Relaxed structures: LuNbO4

One point defect at a time was put into LuNbO4: O vacancy (4-fold site); Lu vacancy; Nb vacancy. The perfect cell has 24 atoms. Its lattice was held, and the atoms relaxed.

A neutral O vacancy (4-fold site) in LuNbO4 (P2/c), 24-atom cell, relaxed in r2SCAN (VASP) (doubtful: the result may have an error that comes from the set-up or the analysis):
23
Lattice="-4.8063 0 5.0144 5.0527 -5.3606 0.2367 5.0527 5.3606 0.2367" pbc="T T T"
Lu 3.552 1.279 0.175
Nb 6.058 -1.581 0.292
Lu 8.637 1.262 0.426
O -0.203 -0.407 0.78
O 4.868 -0.382 1.065
O 2.317 -2.396 1.267
O 2.28 3.024 1.358
O 4.936 -2.968 1.637
O 4.943 2.373 1.635
O 2.427 0.45 1.95
O 7.444 0.415 2.155
Nb 1.147 1.607 2.71
Lu 3.721 4.109 2.746
Lu 3.668 -1.277 2.783
Nb 6.192 1.563 2.902
O -0.061 0.402 3.471
O 4.995 0.384 3.684
O 2.385 -2.998 3.953
O -0.047 -2.383 4.035
O 0.016 2.984 3.998
O -2.51 -0.473 4.274
O 2.481 -0.39 4.54
Nb 1.296 3.756 5.272

A neutral O vacancy (4-fold site) in LuNbO4 (P2/c), 24-atom cell, relaxed in PBEsol (VASP) (doubtful: the result may have an error that comes from the set-up or the analysis):
23
Lattice="-4.7738 0 4.9686 5.038 -5.3369 0.2532 5.038 5.3369 0.2532" pbc="T T T"
Lu 3.544 1.273 0.189
Nb 6.04 -1.587 0.311
Lu 8.607 1.251 0.446
O -0.207 -0.4 0.761
O 4.848 -0.377 1.064
O 2.313 -2.392 1.278
O 2.276 3.007 1.37
O 4.924 -2.953 1.638
O 4.931 2.37 1.634
O 2.434 0.451 1.965
O 7.438 0.409 2.18
Nb 1.151 1.617 2.696
Lu 3.719 4.09 2.745
Lu 3.665 -1.272 2.78
Nb 6.184 1.57 2.906
O -0.05 0.4 3.439
O 4.987 0.376 3.667
O 2.394 -2.981 3.949
O -0.031 -2.38 4.001
O 0.027 2.967 3.97
O -2.473 -0.468 4.258
O 2.494 -0.385 4.532
Nb 1.311 3.729 5.249

A neutral Lu vacancy in LuNbO4 (P2/c), 24-atom cell, spin-polarized, relaxed in r2SCAN (VASP):
23
Lattice="-4.8063 0 5.0144 5.0527 -5.3606 0.2367 5.0527 5.3606 0.2367" pbc="T T T"
Nb 6.085 -1.392 0.285
Nb 6.085 3.633 0.285
Lu 8.672 1.28 0.414
O 0.059 -0.242 0.721
O 4.76 -0.399 1.068
O 2.387 -2.36 1.318
O 2.107 2.927 1.268
O 5.012 2.304 1.491
O 5.006 -2.979 1.704
O 7.307 0.366 1.945
O 2.462 0.444 1.981
Lu 3.682 -1.282 2.792
Nb 1.187 1.503 2.788
Nb 6.177 1.503 2.797
O 0.057 0.366 3.639
O 4.902 0.444 3.604
O 2.358 -2.979 3.88
O -0.076 3.001 4.03
O 0.204 -2.434 4.08
O 2.352 2.304 4.093
O -2.801 -0.242 4.39
O 2.604 -0.399 4.516
Lu -1.308 1.28 5.171

A neutral Lu vacancy in LuNbO4 (P2/c), 24-atom cell, spin-polarized, relaxed in PBEsol (VASP):
23
Lattice="-4.7738 0 4.9686 5.038 -5.3369 0.2532 5.038 5.3369 0.2532" pbc="T T T"
Nb 6.067 -1.524 0.305
Nb 6.067 3.638 0.305
Lu 8.615 1.287 0.438
O 0.071 -0.186 0.723
O 4.804 -0.392 1.07
O 2.173 2.845 1.222
O 2.373 -2.338 1.298
O 5.029 2.319 1.532
O 4.896 -2.954 1.751
O 2.458 0.403 1.971
O 7.331 0.381 2.019
Nb 1.167 1.528 2.718
Lu 3.68 -1.285 2.789
Nb 6.194 1.528 2.861
O 0.03 0.381 3.56
O 4.903 0.403 3.608
O 2.465 -2.954 3.827
O 2.332 2.319 4.046
O -0.05 2.999 4.028
O 0.15 -2.492 4.103
O -2.786 -0.186 4.349
O 2.557 -0.392 4.508
Lu -1.254 1.287 5.14

A neutral Nb vacancy in LuNbO4 (P2/c), 24-atom cell, spin-polarized, relaxed in r2SCAN (VASP):
23
Lattice="-4.8063 0 5.0144 5.0527 -5.3606 0.2367 5.0527 5.3606 0.2367" pbc="T T T"
Nb 6.085 3.799 0.285
Lu 8.688 1.336 0.46
O -0.165 -0.369 0.83
O 4.796 -0.226 1.155
O 2.288 -2.393 1.275
O 2.378 2.866 1.404
O 4.897 2.405 1.639
O 4.942 -3.029 1.776
O 2.388 0.34 1.937
O 7.438 0.378 2.096
Nb 1.175 1.562 2.709
Lu 3.682 -1.379 2.792
Lu 3.682 4.14 2.792
Nb 6.189 1.562 2.876
O -0.074 0.378 3.489
O 4.976 0.34 3.648
O 2.422 -3.029 3.809
O -0.067 -2.495 3.944
O 2.467 2.405 3.945
O 0.024 2.968 4.073
O -2.577 -0.369 4.281
O 2.568 -0.226 4.43
Lu -1.324 1.336 5.125

A neutral Nb vacancy in LuNbO4 (P2/c), 24-atom cell, spin-polarized, relaxed in PBEsol (VASP):
23
Lattice="-4.7738 0 4.9686 5.038 -5.3369 0.2532 5.038 5.3369 0.2532" pbc="T T T"
Nb 6.067 3.788 0.305
Lu 8.665 1.339 0.468
O -0.184 -0.356 0.798
O 4.776 -0.159 1.224
O 2.275 -2.399 1.28
O 2.312 2.798 1.429
O 4.876 2.43 1.618
O 4.932 -3.023 1.796
O 2.373 0.273 1.952
O 7.447 0.386 2.145
Nb 1.228 1.578 2.72
Lu 3.68 -1.375 2.789
Lu 3.68 4.096 2.789
Nb 6.133 1.578 2.858
O -0.086 0.386 3.433
O 4.988 0.273 3.627
O 2.429 -3.023 3.783
O 0.011 -2.539 3.897
O 2.485 2.43 3.96
O 0.048 2.938 4.045
O -2.531 -0.356 4.274
O 2.585 -0.159 4.355
Lu -1.304 1.339 5.111
